Relaxed structures: TaNb3PN3

In TaNb3PN3, one N atom in 12 (site 2 of 3) was replaced by C or O. All runs used one cell of 32 atoms, in which the atoms and the lattice relaxed.

TaNb3PN3 (Pm), relaxed in r2SCAN+rVV10:
{"group": "Pm", "cell": {"a": 5.287, "b": 3.044, "c": 5.985, "beta": 90.06}, "sites": [["N", "1a", 0.3226, 0, 0.7525], ["N", "1a", 0.3326, 0, 0.2456], ["N", "1b", 0.8419, 0.5, 0.7506], ["Nb", "1a", 0.6551, 0, 0.5166], ["Nb", "1a", 0.6569, 0, 0.9842], ["Nb", "1b", 0.18, 0.5, 0.5053], ["P", "1b", 0.8313, 0.5, 0.2509], ["Ta", "1b", 0.1797, 0.5, 0.9944]]}

C substituting for N (site 2 of 3) in TaNb3PN3 (Pm), 1 in 12, relaxed in r2SCAN:
32
Lattice="0 5.9936 5.3122 0 5.9986 -5.3178 -6.101 0.0025 -5.315" pbc="T T T"
Nb -4.577 2.97 -6.273
Ta -4.576 6.033 -6.273
Ta -1.522 6.03 -6.276
Nb -4.578 8.968 -6.279
N -4.572 1.496 -4.469
N -4.572 7.494 -4.473
N -1.529 7.492 -4.472
P -4.577 4.494 -4.421
P -1.522 4.494 -4.429
P -4.579 10.49 -4.431
Nb -3.049 2.901 -3.482
Nb -3.049 6.093 -3.493
Nb 0 6.093 -3.489
Nb -3.052 8.897 -3.485
N -3.039 4.531 -1.766
N 0 4.529 -1.767
N -3.062 10.527 -1.769
N -3.051 1.483 -1.725
N -3.05 7.479 -1.728
N 0 7.472 -1.716
Nb -1.524 2.967 -0.958
Ta -4.579 6.028 -0.961
Ta -1.525 6.03 -0.958
Nb -1.523 8.965 -0.964
N -1.529 7.492 0.842
P -1.524 4.491 0.894
Nb 0 2.897 1.832
Nb -3.052 6.09 1.822
Nb 0 6.092 1.82
Nb 0 8.896 1.834
C 0 4.504 3.545
N 0 7.489 3.599

C substituting for N (site 2 of 3) in TaNb3PN3 (Pm), 1 in 12, relaxed in PBEsol:
32
Lattice="0 5.9605 5.2702 0 5.9681 -5.2788 -6.0624 0.0038 -5.2745" pbc="T T T"
Nb -4.547 2.955 -6.229
Ta -4.547 6.004 -6.227
Ta -1.513 6.004 -6.231
Nb -4.548 8.919 -6.235
N -4.543 1.49 -4.436
P -4.549 4.47 -4.384
P -1.512 4.47 -4.394
N -4.543 7.457 -4.441
N -1.52 7.454 -4.44
P -4.55 10.434 -4.399
Nb -3.029 2.883 -3.454
Nb -3.029 6.066 -3.467
Nb 0 6.066 -3.463
Nb -3.033 8.847 -3.458
N -3.021 4.5 -1.757
N 0 4.499 -1.757
N -3.041 10.464 -1.761
N -3.031 1.48 -1.712
N -3.031 7.444 -1.716
N 0 7.439 -1.704
Nb -1.515 2.951 -0.954
Ta -4.549 6 -0.956
Ta -1.516 6 -0.953
Nb -1.515 8.915 -0.961
N -1.519 7.453 0.833
P -1.513 4.466 0.891
Nb 0 2.875 1.818
Nb -3.033 6.062 1.807
Nb 0 6.066 1.805
Nb 0 8.845 1.82
C 0 4.477 3.514
N 0 7.45 3.571

O substituting for N (site 2 of 3) in TaNb3PN3 (Pm), 1 in 12, relaxed in r2SCAN:
32
Lattice="0 6.0069 5.3052 0 6.0093 -5.3077 -6.0902 0.0012 -5.3064" pbc="T T T"
Nb -4.568 2.979 -6.259
Ta -4.569 6.036 -6.259
Ta -1.543 6.071 -6.246
Nb -4.549 8.955 -6.249
N -4.566 1.494 -4.473
N -4.567 7.508 -4.471
N -1.524 7.502 -4.475
P -4.581 4.501 -4.404
P -1.531 4.501 -4.419
P -4.559 10.509 -4.42
Nb -3.05 2.905 -3.475
Nb -3.05 6.1 -3.485
Nb 0 6.091 -3.491
Nb -3.04 8.913 -3.477
N -3.054 4.538 -1.766
N 0 4.536 -1.772
N -3.037 10.546 -1.768
N -3.045 1.485 -1.71
N -3.045 7.493 -1.712
N 0 7.49 -1.724
Nb -1.522 2.978 -0.952
Ta -1.521 6.034 -0.953
Ta -4.547 6.07 -0.939
Nb -1.541 8.954 -0.942
N -1.523 7.507 0.835
P -1.509 4.499 0.903
Nb 0 2.869 1.809
Nb -3.04 6.098 1.821
Nb 0 6.129 1.808
Nb 0 8.919 1.822
O 0 4.573 3.54
N 0 7.492 3.585

O substituting for N (site 2 of 3) in TaNb3PN3 (Pm), 1 in 12, relaxed in PBEsol:
32
Lattice="0 5.9736 5.2657 0 5.9789 -5.2715 -6.0513 0.0026 -5.2686" pbc="T T T"
Nb -4.539 2.963 -6.217
Ta -4.54 6.008 -6.218
Ta -1.532 6.04 -6.205
Nb -4.522 8.91 -6.21
N -4.537 1.488 -4.442
P -4.552 4.477 -4.372
P -1.523 4.477 -4.385
N -4.538 7.471 -4.442
N -1.514 7.465 -4.445
P -4.529 10.454 -4.388
Nb -3.031 6.075 -3.461
Nb 0 6.067 -3.468
Nb -3.02 8.862 -3.452
Nb -3.031 2.886 -3.449
N -3.033 4.507 -1.756
N 0 4.506 -1.763
N -3.018 10.484 -1.759
N -3.026 1.481 -1.698
N -3.025 7.458 -1.701
N 0 7.454 -1.712
Nb -1.512 2.961 -0.949
Ta -4.519 6.038 -0.937
Ta -1.511 6.005 -0.949
Nb -1.529 8.907 -0.941
N -1.514 7.468 0.826
P -1.499 4.475 0.897
Nb 0 2.852 1.8
Nb -3.02 6.072 1.807
Nb 0 6.1 1.795
Nb 0 8.866 1.809
O 0 4.538 3.51
N 0 7.456 3.558

O substituting for N (site 2 of 3) in TaNb3PN3 (Pm), 1 in 12, relaxed in r2SCAN+rVV10:
32
Lattice="0 5.999 5.2927 0 6.002 -5.296 -6.0762 0.0015 -5.2943" pbc="T T T"
Nb -4.557 2.975 -6.245
Ta -4.559 6.029 -6.245
Ta -1.539 6.063 -6.232
Nb -4.54 8.945 -6.235
N -4.556 1.492 -4.463
N -4.556 7.499 -4.462
N -1.52 7.493 -4.465
P -4.571 4.495 -4.394
P -1.528 4.495 -4.409
P -4.549 10.496 -4.41
Nb -3.043 2.901 -3.468
Nb -3.043 6.093 -3.478
Nb 0 6.085 -3.483
Nb -3.033 8.901 -3.469
N -3.047 4.531 -1.763
N 0 4.529 -1.768
N -3.029 10.532 -1.765
N -3.038 1.483 -1.707
N -3.038 7.484 -1.708
N 0 7.481 -1.72
Nb -1.519 2.974 -0.95
Ta -1.518 6.027 -0.951
Ta -4.537 6.062 -0.938
Nb -1.537 8.943 -0.941
N -1.52 7.497 0.832
P -1.506 4.494 0.901
Nb 0 2.866 1.806
Nb -3.033 6.092 1.817
Nb 0 6.121 1.804
Nb 0 8.906 1.818
O 0 4.564 3.531
N 0 7.483 3.577
